NaAgGa2S4 (I-42m)

NaAgGa2S4 was built from NaAgIn2Te4 (I-42m) by replacing In by Ga, then replacing Te by S.

The geometry is from HSE06 (VASP, 450 eV cutoff) under symmetry constraints. Single-point runs followed with mBJ (VASP). Values from r2SCAN (VASP) and the machine-learned potential MACE-MPA-0 follow a separate relaxation.

Computing times, on virtual CPUs of a shared Intel Xeon server
Method | k-points | One run
HSE06 (VASP) | 3×3×3 | 4.4 min on 8 CPUs
r2SCAN (VASP) | 6×6×6 | 3.7 min on 2 CPUs
mBJ (VASP) | 6×6×6 | 5.2 min on 1 CPU
HSE12s (VASP) | 3×3×3 | 3.3 min on 8 CPUs
MACE-MPA-0 | n/a | under 1 s on 1 CPU
One run is the wall time to compute the 8-atom cell from scratch, at fixed geometry with those k-points, plus any analysis of its bands, orbitals and charges, which differs between methods. Semilocal runs correct the energies, forces and stresses of HSE06 (VASP) for a coarse k-mesh, and a single run's time leaves them out.

The formation energy's elemental references include the S8 molecule. The HSE06 k-mesh is coarse, which can put its gap about 0.05 eV off.

The crystal is tetragonal (I-42m). Its primitive cell in extended XYZ format, in Å:
8
Lattice="-2.6401 2.6401 6.3782 2.6401 -2.6401 6.3782 2.6401 2.6401 -6.3782" pbc="T T T"
Na 0 0 0
Ag 0 0 6.378
Ga 2.64 0 3.189
Ga 0 2.64 3.189
S 1.286 -1.286 4.528
S 1.355 1.355 1.851
S -1.286 1.286 4.528
S 1.286 1.286 8.229

Na has 4 S at 2.66 Å; Ga has 4 S at 2.30 Å; Ag has 4 S at 2.59 Å.

Property | HSE06 | r2SCAN | MACE-MPA-0 | mBJ
Band gap (eV) | 2.42 | 1.72 | n/a | 2.57
Formation energy (eV/atom) | −0.805 | −0.844 | −0.704 | n/a
Volume per atom (Å³) | 22.23 | 22.06 | 22.92 | n/a
Bulk modulus (GPa) | n/a | n/a | 51 | n/a
Harmonic-mean electron mass (m_e) | n/a | 0.230 | n/a | 0.326

In HSE06 the gap is nearly direct; the conduction edge is mainly Ga s and S s.

At 0 K, MACE-MPA-0 finds no imaginary vibration in a supercell of 64 atoms.